Relaxed structures: MnVP2O8F2

One point defect at a time was put into MnVP2O8F2: O vacancy (site 1 of 4); O vacancy (site 2 of 4); O interstitial. The perfect cell has 28 atoms. Its lattice was held, and the atoms relaxed.

MnVP2O8F2 (P-1), spin-polarized, relaxed in HSE06:
{"group": "P-1", "cell": {"a": 5.051, "b": 5.106, "c": 7.284, "alpha": 108.13, "beta": 106.33, "gamma": 92.76}, "sites": [["F", "2i", 0.3809, 0.1937, 0.2756], ["Mn", "1a", 0, 0, 0], ["O", "2i", 0.1466, 0.1524, 0.8381], ["O", "2i", 0.155, 0.6717, 0.9116], ["O", "2i", 0.2252, 0.6705, 0.3799], ["O", "2i", 0.2624, 0.3671, 0.6072], ["P", "2i", 0.0852, 0.3844, 0.7519], ["V", "1h", 0.5, 0.5, 0.5]]}

A neutral O vacancy (site 1 of 4) in MnVP2O8F2 (P-1), 28-atom cell, spin-polarized, relaxed in HSE06:
27
Lattice="4.746 5.1542 0.0047 2.305 -2.6801 -6.5938 -5.3545 5.039 0.0356" pbc="T T T"
Mn 1.866 2.329 -6.525
Mn -3.067 2.395 -6.47
O 0.986 3.898 -6.112
O 1.244 -1.299 -5.692
O 0.692 6.296 -5.525
O 0.832 1.121 -5.243
F 3.09 2.679 -5.07
P 0.993 4.922 -4.984
F -1.604 2.691 -4.817
P 1.359 -0.157 -4.71
O 2.402 4.95 -4.296
O 2.756 -0.052 -4.082
O 0.005 4.599 -3.87
O 0.458 -0.549 -3.407
V 3.104 3.644 -3.288
V -1.511 3.688 -3.304
O -3.145 2.747 -2.76
O 1.753 2.66 -2.699
O -0.905 7.542 -2.607
O -0.634 2.482 -2.269
P 0.29 8.451 -2.308
F 3.171 4.668 -1.794
F -1.423 4.814 -1.551
P 0.722 2.567 -1.544
O 0.311 8.928 -0.887
O 1.011 1.278 -0.832
O 0.773 3.764 -0.614

A neutral O vacancy (site 1 of 4) in MnVP2O8F2 (P-1), 28-atom cell, spin-polarized, relaxed in PBEsol:
27
Lattice="4.7289 5.0945 -0.049 2.3311 -2.6127 -6.4656 -5.4055 5.0454 -0.0153" pbc="T T T"
Mn 2.303 -2.562 -6.413
Mn 1.811 2.347 -6.407
O 0.951 3.985 -6.074
O 1.237 -1.18 -5.723
O 0.632 6.395 -5.44
O 0.794 1.211 -5.103
F 3.24 2.837 -4.971
P 0.946 4.995 -4.934
F -1.646 2.735 -4.797
P 1.36 -0.104 -4.649
O 2.309 5.013 -4.168
O 2.756 0.003 -4.036
O -0.097 4.612 -3.857
O 0.442 -0.586 -3.356
V -1.559 3.703 -3.272
V 3.158 3.661 -3.288
O 1.575 7.826 -2.792
O 1.802 2.702 -2.708
O -0.957 7.432 -2.6
O -0.613 2.406 -2.357
P 0.238 8.35 -2.336
F 3.253 4.645 -1.758
F -1.609 4.673 -1.655
P 0.717 2.546 -1.586
O 1.053 1.242 -0.884
O 0.296 8.853 -0.908
O 0.747 3.754 -0.661

A neutral O vacancy (site 1 of 4) in MnVP2O8F2 (P-1), 28-atom cell, spin-polarized, relaxed in r2SCAN:
27
Lattice="4.7281 5.1112 -0.0438 2.301 -2.6001 -6.4577 -5.366 5.0259 -0.0282" pbc="T T T"
Mn 2.28 -2.571 -6.401
Mn 1.832 2.385 -6.429
O 0.961 3.973 -6.041
O 1.23 -1.175 -5.672
O 0.65 6.369 -5.447
O 0.801 1.218 -5.099
F 3.119 2.761 -5.04
F -1.596 2.758 -4.866
P 0.976 4.996 -4.908
P 1.341 -0.085 -4.629
O 2.396 5.03 -4.233
O 2.741 -0.002 -4.001
O -0.003 4.665 -3.781
O 0.445 -0.548 -3.335
V -1.532 3.702 -3.302
V 3.111 3.683 -3.265
O 1.563 7.812 -2.872
O 1.736 2.691 -2.735
O -0.954 7.479 -2.65
P 0.266 8.359 -2.37
O -0.651 2.441 -2.313
F 3.19 4.667 -1.717
P 0.704 2.533 -1.584
F -1.514 4.747 -1.546
O 1.035 1.225 -0.917
O 0.326 8.817 -0.939
O 0.737 3.711 -0.625

A neutral O vacancy (site 2 of 4) in MnVP2O8F2 (P-1), 28-atom cell, spin-polarized, relaxed in HSE06:
27
Lattice="4.746 5.1542 0.0047 2.305 -2.6801 -6.5938 -5.3545 5.039 0.0356" pbc="T T T"
Mn 1.873 2.436 -6.347
O 1.147 -1.056 -6.007
O 0.906 6.349 -5.729
O 0.881 3.889 -5.491
O 0.95 1.328 -5.179
F -1.808 2.745 -5.129
P 1.244 -0.121 -4.845
F 3.326 2.86 -4.839
P 1.2 5.193 -4.809
O 2.572 5.256 -4.175
O 2.649 -0.187 -4.143
O 5.016 4.592 -3.733
O 0.186 5.402 -3.536
V 3.463 3.821 -3.273
V -1.94 3.479 -3.245
O 1.445 7.477 -2.911
O -0.441 2.68 -2.685
O 1.922 3.243 -2.497
P 0.276 6.613 -2.457
O -1.025 7.341 -2.497
P 0.745 2.728 -1.665
F -2.043 4.347 -1.657
F 3.75 4.856 -1.58
O 1.053 1.321 -1.186
O 0.518 6.092 -1.071
O 0.447 3.626 -0.493
Mn 0.048 0.204 -0.083

A neutral O vacancy (site 2 of 4) in MnVP2O8F2 (P-1), 28-atom cell, spin-polarized, relaxed in PBEsol:
27
Lattice="4.7289 5.0945 -0.049 2.3311 -2.6127 -6.4656 -5.4055 5.0454 -0.0153" pbc="T T T"
Mn 1.842 2.455 -6.297
O 1.175 -1.017 -5.927
O 0.846 6.338 -5.718
O 0.828 3.869 -5.473
O 0.933 1.375 -5.097
F -1.805 2.81 -5.064
P 1.268 -0.075 -4.753
F 3.341 2.888 -4.836
P 1.168 5.181 -4.797
O 2.56 5.256 -4.171
O 2.684 -0.109 -4.052
O 0.298 -0.523 -3.637
O 0.136 5.371 -3.517
V 3.439 3.818 -3.254
V -1.951 3.532 -3.23
O 1.39 7.497 -2.951
O -0.497 2.634 -2.663
O 1.878 3.203 -2.559
P 0.222 6.624 -2.467
O -1.098 7.347 -2.526
P 0.725 2.683 -1.681
F -1.968 4.426 -1.623
F 3.616 4.874 -1.642
O 1.075 1.273 -1.216
O 0.486 6.118 -1.07
O 0.477 3.602 -0.495
Mn 0.045 0.181 -0.09

A neutral O vacancy (site 2 of 4) in MnVP2O8F2 (P-1), 28-atom cell, spin-polarized, relaxed in r2SCAN:
27
Lattice="4.7281 5.1112 -0.0438 2.301 -2.6001 -6.4577 -5.366 5.0259 -0.0282" pbc="T T T"
Mn 1.836 2.467 -6.293
O 1.15 -0.994 -5.909
O 0.841 6.357 -5.729
O 0.813 3.897 -5.473
O 0.925 1.386 -5.077
F -1.815 2.783 -5.103
F 3.349 2.866 -4.836
P 1.159 5.204 -4.807
P 1.248 -0.058 -4.744
O 2.543 5.271 -4.195
O 2.662 -0.106 -4.05
O 0.285 -0.507 -3.626
O 0.143 5.402 -3.529
V 3.438 3.831 -3.264
V -1.929 3.527 -3.231
O 1.401 7.508 -2.94
O -0.479 2.631 -2.665
O 1.881 3.207 -2.56
P 0.247 6.63 -2.459
O -1.06 7.356 -2.47
P 0.741 2.678 -1.685
F -1.953 4.418 -1.616
F 3.618 4.909 -1.605
O 1.077 1.268 -1.228
O 0.535 6.087 -1.087
O 0.486 3.577 -0.501
Mn 0.045 0.174 -0.106

A neutral O interstitial in MnVP2O8F2 (P-1), 28-atom cell, spin-polarized, relaxed in HSE06:
29
Lattice="4.746 5.1542 0.0047 2.305 -2.6801 -6.5938 -5.3545 5.039 0.0356" pbc="T T T"
Mn 2.289 -2.654 -6.56
O 1.239 -1.179 -6.007
O 0.946 3.933 -6.01
O 1.004 1.308 -5.544
O 0.635 6.387 -5.484
P 1.249 -0.072 -4.983
P 0.837 4.991 -4.923
F -1.742 2.727 -4.784
F 3.343 2.88 -4.832
O 2.549 -0.068 -4.165
O 2.161 4.984 -4.084
O 0.043 -0.34 -4.002
O -0.304 4.711 -3.967
V 3.42 3.918 -3.356
V -1.744 3.708 -3.268
O -0.219 2.421 -2.751
O -3.441 3.108 -2.764
O 2.031 2.862 -2.628
O -0.961 7.7 -2.435
O -1.504 2.229 -2.279
F -1.57 4.729 -1.8
F 3.442 4.873 -1.824
P 0.378 7.749 -1.66
P 0.988 2.573 -1.6
O 0.697 6.354 -1.15
O 1.086 1.208 -0.994
O 0.709 3.684 -0.643
O 0.364 8.749 -0.519
Mn -0.296 5.19 -0.026

A neutral O interstitial in MnVP2O8F2 (P-1), 28-atom cell, spin-polarized, relaxed in PBEsol:
29
Lattice="4.7289 5.0945 -0.049 2.3311 -2.6127 -6.4656 -5.4055 5.0454 -0.0153" pbc="T T T"
Mn 2.317 -2.585 -6.431
O 1.261 -1.102 -5.953
O 0.919 3.982 -6.002
O 0.991 1.39 -5.44
O 0.581 6.442 -5.44
P 1.279 -0.004 -4.893
F 3.341 2.889 -4.856
P 0.832 5.033 -4.883
F -1.763 2.784 -4.815
O 2.599 0.003 -4.097
O 2.179 5.037 -4.082
O 0.082 -0.297 -3.905
O -0.292 4.73 -3.9
V -1.772 3.73 -3.251
V 3.406 3.901 -3.34
O -0.266 2.38 -2.765
O -3.498 3.146 -2.778
O 1.977 2.867 -2.671
O -1.045 7.638 -2.473
O -1.578 2.218 -2.275
F -1.617 4.745 -1.751
F 3.431 4.83 -1.766
P 0.312 7.697 -1.72
P 0.951 2.546 -1.614
O 0.675 6.294 -1.217
O 1.104 1.164 -1.022
O 0.681 3.65 -0.628
O 0.311 8.69 -0.55
Mn -0.332 5.168 -0.075

A neutral O interstitial in MnVP2O8F2 (P-1), 28-atom cell, spin-polarized, relaxed in r2SCAN:
29
Lattice="4.7281 5.1112 -0.0438 2.301 -2.6001 -6.4577 -5.366 5.0259 -0.0282" pbc="T T T"
Mn 2.285 -2.575 -6.426
O 0.911 4.005 -5.983
O 1.235 -1.076 -5.932
O 0.982 1.403 -5.422
O 0.585 6.451 -5.421
P 1.254 0.015 -4.881
F 3.352 2.922 -4.862
P 0.826 5.049 -4.873
F -1.738 2.782 -4.811
O 2.571 0.014 -4.088
O 2.17 5.049 -4.074
O 0.07 -0.277 -3.885
O -0.283 4.74 -3.882
V -1.76 3.728 -3.253
V 3.398 3.919 -3.335
O -0.246 2.382 -2.77
O -3.481 3.124 -2.801
O 1.983 2.86 -2.687
O -1.012 7.641 -2.479
O -1.554 2.216 -2.275
F 3.404 4.838 -1.757
F -1.623 4.73 -1.744
P 0.343 7.69 -1.735
P 0.968 2.536 -1.63
O 0.697 6.291 -1.247
O 1.109 1.161 -1.042
O 0.7 3.633 -0.65
O 0.347 8.671 -0.569
Mn -0.308 5.166 -0.083
